Computed properties of TiNbRu4Rh2Al4 (C2/m)

This crystal was built from TiRu2IrAl2 (Cmmm; itself made from RuAl by substitution) by replacing Ir by Rh, then replacing 50% of the Ti by Nb in an ordered pattern.

Structure relaxed by r2SCAN in our DFT code. Relaxed separately: the hybrid HSE06 (our DFT code) and PBEsol (our DFT code).

Computing times, on virtual CPUs of a shared AMD EPYC server
Method | k-points | One run
r2SCAN (our DFT code) | 7×7×5 | 88 s on 1 CPU
PBEsol (our DFT code) | 7×7×5 | 52 s on 1 CPU
MS-PBEl (VASP) | 7×7×5 | not given
r2SCAN+D3(BJ)-ATM (our DFT code) | 7×7×5 | 70 s on 1 CPU
HISS (our DFT code) | 7×7×5 | 70 s on 8 CPUs
HSE06 (our DFT code) | 7×7×5 | 2.3 min on 8 CPUs
One run is the wall time to compute the 12-atom cell from scratch, at fixed geometry with those k-points, plus any analysis of its bands, orbitals and charges, which differs between methods.

HSE06 tends to make a metal's bands too wide and its moments too large, so a GGA is often nearer to measurement. The density of states is a broadened average over interpolated bands, and can be 20% or more from the value at the Fermi level itself.

The crystal is monoclinic (C2/m). Its primitive cell in fractional coordinates:
a, b, c = 5.291, 5.291, 6.666 Å; α, β, γ = 105.24°, 74.76°, 108.99°
Al 0.1665 0.8335 0.3379
Al 0.6649 0.3351 0.3363
Al 0.3351 0.6649 0.6637
Al 0.8335 0.1665 0.6621
Nb 0 0 0
Ti 0.5 0.5 0
Ru 0.6661 0.8321 0.3318
Ru 0.1679 0.3339 0.3318
Ru 0.3339 0.1679 0.6682
Ru 0.8321 0.6661 0.6682
Rh 0.5 0 0
Rh 0 0.5 0

Formation energy (eV/atom): r2SCAN gives −0.865, HSE06 gives −1.030, PBEsol gives −0.776
Volume per atom (Å³): r2SCAN gives 13.92, HSE06 gives 13.75, PBEsol gives 13.77
Bulk modulus (GPa): HSE06 gives 235, PBEsol gives 227
Density of states within 0.4 eV of E_F (states/eV per atom): r2SCAN gives 0.27, HSE06 gives 0.20, PBEsol gives 0.31
Shear modulus (GPa): HSE06 gives 127, PBEsol gives 115
Debye temperature from elasticity (K): HSE06 gives 530, PBEsol gives 506

It has no band gap in r2SCAN. It has none in HISS or HSE06 either.

At 0 K, r2SCAN finds no imaginary vibration at the zone centre. Its r2SCAN energy of mixing from TiRu2RhAl2 and NbRu2RhAl2 in the Cmmm structure is −10 meV/atom.